Relaxed structures: Ca2BiNbO6

In Ca2BiNbO6, one Ca atom in 8 was replaced by Sr, La or Pb. All runs used one cell of 40 atoms, in which the atoms and the lattice relaxed.

Sr substituting for Ca in Ca2BiNbO6 (Amm2), 1 in 8, relaxed in r2SCAN:
40
Lattice="-7.4607 5.9682 -0.0019 7.4607 5.9682 0.0019 -0.0024 0 -9.4751" pbc="T T T"
Bi 3.699 3.059 -9.287
Bi 3.699 8.877 -9.287
Nb 0.028 3.007 -9.036
Nb 0.028 8.93 -9.036
O -0.084 1.441 -8.073
O -0.084 10.495 -8.073
O -3.898 4.515 -8.034
O 0.193 4.483 -7.962
O -3.898 7.422 -8.034
O 0.193 7.454 -7.962
O 3.759 4.545 -7.87
O 3.759 7.392 -7.87
Sr -1.905 5.968 -7.832
Ca -5.652 5.968 -7.698
Ca 5.55 5.968 -7.592
Ca 1.977 5.968 -7.54
O -5.99 5.968 -5.373
O -1.476 5.968 -5.376
O 1.544 5.968 -5.283
O 5.954 5.968 -5.325
Bi -3.731 5.968 -4.627
Bi 3.753 5.968 -4.412
Nb 0.001 5.968 -4.259
Nb 7.455 5.968 -4.245
O -3.732 4.407 -3.296
O -0.002 4.428 -3.25
O -3.732 7.53 -3.296
O -0.002 7.508 -3.25
O -0.02 1.542 -3.237
O -0.02 10.394 -3.237
O 3.752 4.393 -3.092
O 3.752 7.544 -3.092
Ca -1.902 3.035 -2.868
Ca 1.904 2.967 -2.942
Ca -1.902 8.902 -2.868
Ca 1.904 8.969 -2.942
O 1.501 2.921 -0.686
O 1.501 9.016 -0.686
O -1.507 3.27 -0.572
O -1.507 8.666 -0.572

Sr substituting for Ca in Ca2BiNbO6 (Amm2), 1 in 8, relaxed in PBEsol:
40
Lattice="-7.3964 5.9566 -0.0019 7.3964 5.9566 0.0019 -0.0024 0 -9.5239" pbc="T T T"
Bi 3.665 3.052 -9.301
Bi 3.665 8.861 -9.301
Nb 0.022 2.984 -9.103
Nb 0.022 8.929 -9.103
O -0.08 1.435 -8.118
O -0.08 10.478 -8.118
O -3.846 4.522 -8.046
O 0.183 4.475 -8.047
O -3.846 7.391 -8.046
O 0.183 7.438 -8.047
O 3.722 4.552 -7.89
O 3.722 7.361 -7.89
Sr -1.879 5.957 -7.837
Ca -5.595 5.957 -7.733
Ca 1.951 5.957 -7.579
Ca 5.499 5.957 -7.624
O -5.935 5.957 -5.432
O -1.463 5.957 -5.411
O 5.878 5.957 -5.369
O 1.541 5.957 -5.33
Bi -3.697 5.957 -4.629
Bi 3.716 5.957 -4.376
Nb 0.01 5.957 -4.289
Nb 7.387 5.957 -4.3
O -0.019 1.539 -3.29
O -3.695 4.383 -3.301
O 0.007 4.419 -3.279
O -3.695 7.531 -3.301
O 0.007 7.494 -3.279
O -0.019 10.374 -3.29
O 3.716 4.366 -3.061
O 3.716 7.547 -3.061
Ca -1.881 3.024 -2.882
Ca 1.888 2.951 -2.945
Ca -1.881 8.889 -2.882
Ca 1.888 8.962 -2.945
O 1.49 2.883 -0.707
O 1.49 9.03 -0.707
O -1.508 3.211 -0.605
O -1.508 8.702 -0.605

La substituting for Ca in Ca2BiNbO6 (Amm2), 1 in 8, spin-polarized, relaxed in r2SCAN:
40
Lattice="-7.3367 5.9529 -0.0114 7.3367 5.9529 0.0114 -0.0155 0 -9.8616" pbc="T T T"
Bi 3.636 3.098 -9.743
Bi 3.636 8.808 -9.743
Nb -0.005 2.959 -9.442
Nb -0.005 8.946 -9.442
O -3.721 4.507 -8.491
O -3.721 7.399 -8.491
O -0.005 1.431 -8.427
O -0.013 4.504 -8.41
O -0.013 7.402 -8.41
O -0.005 10.475 -8.427
O 3.655 4.539 -8.239
O 3.655 7.367 -8.239
Ca -5.527 5.953 -8.018
La -1.967 5.953 -7.997
Ca 1.883 5.953 -7.868
Ca 5.457 5.953 -7.88
O -5.791 5.953 -5.811
O -1.592 5.953 -5.753
O 1.357 5.953 -5.598
O 5.92 5.953 -5.595
Bi 3.679 5.953 -4.87
Nb -7.169 5.953 -4.609
Nb -0.172 5.953 -4.542
O 0.125 1.539 -3.553
O 3.686 4.376 -3.552
Bi -3.672 5.953 -3.598
O 3.686 7.53 -3.552
O 0.125 10.366 -3.553
O -0.103 4.422 -3.508
O -0.103 7.483 -3.508
Ca -1.818 2.88 -2.985
Ca 1.844 3.05 -3.005
Ca 1.844 8.856 -3.005
Ca -1.818 9.025 -2.985
O -3.654 4.212 -2.441
O -3.654 7.694 -2.441
O -1.458 2.92 -0.688
O 1.456 3.043 -0.717
O 1.456 8.862 -0.717
O -1.458 8.986 -0.688

La substituting for Ca in Ca2BiNbO6 (Amm2), 1 in 8, spin-polarized, relaxed in PBEsol:
40
Lattice="-7.2698 5.9378 -0.0135 7.2698 5.9378 0.0135 -0.0183 0 -9.8575" pbc="T T T"
Bi 3.602 3.047 -9.722
Bi 3.602 8.828 -9.722
Nb -0.013 2.947 -9.455
Nb -0.013 8.929 -9.455
O 0.021 1.428 -8.43
O -3.68 4.518 -8.425
O -0.054 4.493 -8.427
O -3.68 7.358 -8.425
O -0.054 7.383 -8.427
O 0.021 10.448 -8.43
O 3.616 4.543 -8.258
O 3.616 7.332 -8.258
Ca -5.469 5.938 -7.971
La -1.947 5.938 -7.925
Ca 1.857 5.938 -7.9
Ca 5.408 5.938 -7.908
O -5.685 5.938 -5.773
O -1.637 5.938 -5.68
O 1.319 5.938 -5.635
O 5.879 5.938 -5.63
Bi 3.641 5.938 -4.891
Nb -7.097 5.938 -4.612
Nb -0.174 5.938 -4.526
O 0.12 1.539 -3.558
O 3.648 4.347 -3.579
Bi -3.642 5.938 -3.564
O 3.648 7.529 -3.579
O 0.12 10.337 -3.558
O -0.092 4.407 -3.498
O -0.092 7.469 -3.498
Ca -1.802 2.865 -2.994
Ca 1.827 3.045 -3.007
Ca 1.827 8.831 -3.007
Ca -1.802 9.011 -2.994
O -3.62 4.179 -2.413
O -3.62 7.697 -2.413
O -1.449 2.836 -0.719
O 1.447 3.076 -0.734
O 1.447 8.799 -0.734
O -1.449 9.04 -0.719

Pb substituting for Ca in Ca2BiNbO6 (Amm2), 1 in 8, relaxed in r2SCAN:
40
Lattice="-7.4895 5.9916 0.0744 7.4895 5.9916 -0.0744 0.0978 0 -9.3045" pbc="T T T"
Bi 3.841 3.036 -9.164
Bi 3.841 8.947 -9.164
Nb 0.175 3.02 -8.846
Nb 0.175 8.963 -8.846
O 0.032 1.431 -7.916
O 0.032 10.552 -7.916
O -3.843 4.544 -7.751
O 3.911 4.561 -7.809
Pb -2.025 5.992 -7.828
O -3.843 7.439 -7.751
O 3.911 7.422 -7.809
O 0.449 4.416 -7.727
O 0.449 7.567 -7.727
Ca -5.642 5.992 -7.451
Ca 2.115 5.992 -7.464
Ca 5.691 5.992 -7.546
O -1.469 5.992 -5.492
O 6.032 5.992 -5.275
O 1.63 5.992 -5.212
O -5.967 5.992 -5.136
Bi -3.735 5.992 -4.496
Nb -0.003 5.992 -4.34
Bi 3.806 5.992 -4.339
Nb 7.51 5.992 -4.177
O -0.041 4.459 -3.318
O -0.041 7.524 -3.318
O -3.757 4.415 -3.178
O -3.757 7.569 -3.178
O -0.018 1.55 -3.108
O -0.018 10.433 -3.108
O 3.779 4.407 -3.028
O 3.779 7.576 -3.028
Ca 1.907 3.003 -2.943
Ca 1.907 8.98 -2.943
Ca -1.899 3.068 -2.797
Ca -1.899 8.915 -2.797
O 1.548 2.943 -0.689
O 1.548 9.04 -0.689
O -1.481 3.329 -0.519
O -1.481 8.654 -0.519

Pb substituting for Ca in Ca2BiNbO6 (Amm2), 1 in 8, relaxed in PBEsol:
40
Lattice="-7.4201 5.9759 0.0597 7.4201 5.9759 -0.0597 0.078 0 -9.3663" pbc="T T T"
Bi 3.782 3.043 -9.194
Bi 3.782 8.909 -9.194
Nb 0.144 2.996 -8.931
Nb 0.144 8.956 -8.931
O -0.003 1.426 -7.975
O -0.003 10.525 -7.975
Pb -2 5.976 -7.861
O 0.438 4.406 -7.836
O -3.818 4.542 -7.805
O 3.856 4.563 -7.825
O -3.818 7.41 -7.805
O 3.856 7.389 -7.825
O 0.438 7.545 -7.836
Ca 5.612 5.976 -7.558
Ca -5.607 5.976 -7.532
Ca 2.076 5.976 -7.49
O -1.456 5.976 -5.503
O 1.622 5.976 -5.25
O 5.917 5.976 -5.299
O -5.938 5.976 -5.239
Bi -3.698 5.976 -4.566
Nb 0.007 5.976 -4.347
Bi 3.758 5.976 -4.25
Nb 7.421 5.976 -4.231
O -0.02 4.445 -3.326
O -0.02 7.507 -3.326
O -0.026 1.546 -3.172
O -3.71 4.39 -3.246
O -3.71 7.561 -3.246
O -0.026 10.406 -3.172
Ca 1.892 2.967 -2.947
O 3.739 4.37 -2.949
O 3.739 7.582 -2.949
Ca 1.892 8.985 -2.947
Ca -1.878 3.069 -2.813
Ca -1.878 8.883 -2.813
O 1.522 2.867 -0.717
O 1.522 9.085 -0.717
O -1.493 3.315 -0.544
O -1.493 8.637 -0.544
